Relaxed structures: YZrGe

In YZrGe, every Zr atom was replaced by Sc, Hf or Ta. Each began in the structure of YZrGe, and the atoms and the lattice relaxed within its symmetry.

YZrGe (P4/nmm), relaxed in vdW-DF-cx (VASP):
{"group": "P4/nmm", "origin": 2, "cell": {"a": 4.141, "c": 7.858}, "sites": [["Ge", "2c", 0.25, 0.25, 0.264], ["Y", "2c", 0.25, 0.25, 0.6511], ["Zr", "2a", 0.25, 0.75, 0]]}

YZrGe (P4/nmm), relaxed in vdW-DF3-opt2 (Quantum ESPRESSO):
{"group": "P4/nmm", "origin": 2, "cell": {"a": 4.151, "c": 7.877}, "sites": [["Ge", "2c", 0.25, 0.25, 0.2643], ["Y", "2c", 0.25, 0.25, 0.651], ["Zr", "2a", 0.25, 0.75, 0]]}

YZrGe (P4/nmm), relaxed in r2SCAN+SOC (our DFT code):
{"group": "P4/nmm", "origin": 2, "cell": {"a": 4.195, "c": 7.919}, "sites": [["Ge", "2c", 0.25, 0.25, 0.263], ["Y", "2c", 0.25, 0.25, 0.653], ["Zr", "2a", 0.25, 0.75, 0]]}

YZrGe (P4/nmm), relaxed in HSE06 (our DFT code):
{"group": "P4/nmm", "origin": 2, "cell": {"a": 4.197, "c": 7.903}, "sites": [["Ge", "2c", 0.25, 0.25, 0.2609], ["Y", "2c", 0.25, 0.25, 0.6533], ["Zr", "2a", 0.25, 0.75, 0]]}

YZrGe (P4/nmm), relaxed in HISS+SOC (our DFT code):
{"group": "P4/nmm", "origin": 2, "cell": {"a": 4.198, "c": 7.886}, "sites": [["Ge", "2c", 0.25, 0.25, 0.2606], ["Y", "2c", 0.25, 0.25, 0.6536], ["Zr", "2a", 0.25, 0.75, 0]]}

YScGe (P4/nmm), relaxed in PBEsol (our DFT code):
{"group": "P4/nmm", "origin": 2, "cell": {"a": 4.168, "c": 7.753}, "sites": [["Ge", "2c", 0.25, 0.25, 0.2582], ["Sc", "2a", 0.25, 0.75, 0], ["Y", "2c", 0.25, 0.25, 0.6473]]}

YScGe (P4/nmm), relaxed in vdW-DF-cx (VASP):
{"group": "P4/nmm", "origin": 2, "cell": {"a": 4.17, "c": 7.769}, "sites": [["Ge", "2c", 0.25, 0.25, 0.2596], ["Sc", "2a", 0.25, 0.75, 0], ["Y", "2c", 0.25, 0.25, 0.6475]]}

YScGe (P4/nmm), relaxed in vdW-DF3-opt2 (Quantum ESPRESSO):
{"group": "P4/nmm", "origin": 2, "cell": {"a": 4.178, "c": 7.769}, "sites": [["Ge", "2c", 0.25, 0.25, 0.2589], ["Sc", "2a", 0.25, 0.75, 0], ["Y", "2c", 0.25, 0.25, 0.6476]]}

YScGe (P4/nmm), relaxed in r2SCAN+SOC (our DFT code):
{"group": "P4/nmm", "origin": 2, "cell": {"a": 4.217, "c": 7.823}, "sites": [["Ge", "2c", 0.25, 0.25, 0.2588], ["Sc", "2a", 0.25, 0.75, 0], ["Y", "2c", 0.25, 0.25, 0.6488]]}

YScGe (P4/nmm), relaxed in HSE06 (our DFT code):
{"group": "P4/nmm", "origin": 2, "cell": {"a": 4.218, "c": 7.829}, "sites": [["Ge", "2c", 0.25, 0.25, 0.2588], ["Sc", "2a", 0.25, 0.75, 0], ["Y", "2c", 0.25, 0.25, 0.6497]]}

YScGe (P4/nmm), relaxed in HISS+SOC (our DFT code):
{"group": "P4/nmm", "origin": 2, "cell": {"a": 4.209, "c": 7.821}, "sites": [["Ge", "2c", 0.25, 0.25, 0.2587], ["Sc", "2a", 0.25, 0.75, 0], ["Y", "2c", 0.25, 0.25, 0.65]]}

YHfGe (P4/nmm), relaxed in vdW-DF-cx (VASP):
{"group": "P4/nmm", "origin": 2, "cell": {"a": 4.131, "c": 7.792}, "sites": [["Ge", "2c", 0.25, 0.25, 0.2611], ["Hf", "2a", 0.25, 0.75, 0], ["Y", "2c", 0.25, 0.25, 0.6533]]}

YHfGe (P4/nmm), relaxed in vdW-DF3-opt2 (Quantum ESPRESSO):
{"group": "P4/nmm", "origin": 2, "cell": {"a": 4.14, "c": 7.815}, "sites": [["Ge", "2c", 0.25, 0.25, 0.2619], ["Hf", "2a", 0.25, 0.75, 0], ["Y", "2c", 0.25, 0.25, 0.6533]]}

YHfGe (P4/nmm), relaxed in HISS+SOC (our DFT code):
{"group": "P4/nmm", "origin": 2, "cell": {"a": 4.177, "c": 7.837}, "sites": [["Ge", "2c", 0.25, 0.25, 0.2591], ["Hf", "2a", 0.25, 0.75, 0], ["Y", "2c", 0.25, 0.25, 0.6552]]}

YTaGe (P4/nmm), relaxed in vdW-DF-cx (VASP):
{"group": "P4/nmm", "origin": 2, "cell": {"a": 4.0, "c": 7.718}, "sites": [["Ge", "2c", 0.25, 0.25, 0.2488], ["Ta", "2a", 0.25, 0.75, 0], ["Y", "2c", 0.25, 0.25, 0.6496]]}

YTaGe (P4/nmm), relaxed in vdW-DF3-opt2 (Quantum ESPRESSO):
{"group": "P4/nmm", "origin": 2, "cell": {"a": 4.007, "c": 7.741}, "sites": [["Ge", "2c", 0.25, 0.25, 0.2485], ["Ta", "2a", 0.25, 0.75, 0], ["Y", "2c", 0.25, 0.25, 0.6493]]}

YTaGe (P4/nmm), relaxed in HISS+SOC (our DFT code):
{"group": "P4/nmm", "origin": 2, "cell": {"a": 4.032, "c": 7.736}, "sites": [["Ge", "2c", 0.25, 0.25, 0.2449], ["Ta", "2a", 0.25, 0.75, 0], ["Y", "2c", 0.25, 0.25, 0.6531]]}

YTaGe (P4/nmm), held on the lattice of YZrGe, relaxed in r2SCAN (our DFT code):
{"group": "P4/nmm", "origin": 2, "cell": {"a": 4.194, "c": 7.92}, "sites": [["Ge", "2c", 0.25, 0.25, 0.2408], ["Ta", "2a", 0.25, 0.75, 0], ["Y", "2c", 0.25, 0.25, 0.6589]]}

YTaGe (P4/nmm), held on the lattice of YZrGe, relaxed in PBEsol (our DFT code):
{"group": "P4/nmm", "origin": 2, "cell": {"a": 4.135, "c": 7.851}, "sites": [["Ge", "2c", 0.25, 0.25, 0.2421], ["Ta", "2a", 0.25, 0.75, 0], ["Y", "2c", 0.25, 0.25, 0.6562]]}

YTaGe (P4/nmm), held on the lattice of YZrGe, relaxed in vdW-DF-cx (VASP):
{"group": "P4/nmm", "origin": 2, "cell": {"a": 4.141, "c": 7.857}, "sites": [["Ge", "2c", 0.25, 0.25, 0.2438], ["Ta", "2a", 0.25, 0.75, 0], ["Y", "2c", 0.25, 0.25, 0.656]]}

YTaGe (P4/nmm), held on the lattice of YZrGe, relaxed in vdW-DF3-opt2 (Quantum ESPRESSO):
{"group": "P4/nmm", "origin": 2, "cell": {"a": 4.151, "c": 7.876}, "sites": [["Ge", "2c", 0.25, 0.25, 0.2437], ["Ta", "2a", 0.25, 0.75, 0], ["Y", "2c", 0.25, 0.25, 0.6559]]}

YTaGe (P4/nmm), held on the lattice of YZrGe, relaxed in r2SCAN+SOC (our DFT code):
{"group": "P4/nmm", "origin": 2, "cell": {"a": 4.195, "c": 7.919}, "sites": [["Ge", "2c", 0.25, 0.25, 0.2405], ["Ta", "2a", 0.25, 0.75, 0], ["Y", "2c", 0.25, 0.25, 0.6594]]}

YTaGe (P4/nmm), held on the lattice of YZrGe, relaxed in HSE06 (our DFT code):
{"group": "P4/nmm", "origin": 2, "cell": {"a": 4.197, "c": 7.902}, "sites": [["Ge", "2c", 0.25, 0.25, 0.2401], ["Ta", "2a", 0.25, 0.75, 0], ["Y", "2c", 0.25, 0.25, 0.6594]]}

YTaGe (P4/nmm), held on the lattice of YZrGe, relaxed in HISS+SOC (our DFT code):
{"group": "P4/nmm", "origin": 2, "cell": {"a": 4.198, "c": 7.886}, "sites": [["Ge", "2c", 0.25, 0.25, 0.2387], ["Ta", "2a", 0.25, 0.75, 0], ["Y", "2c", 0.25, 0.25, 0.6614]]}
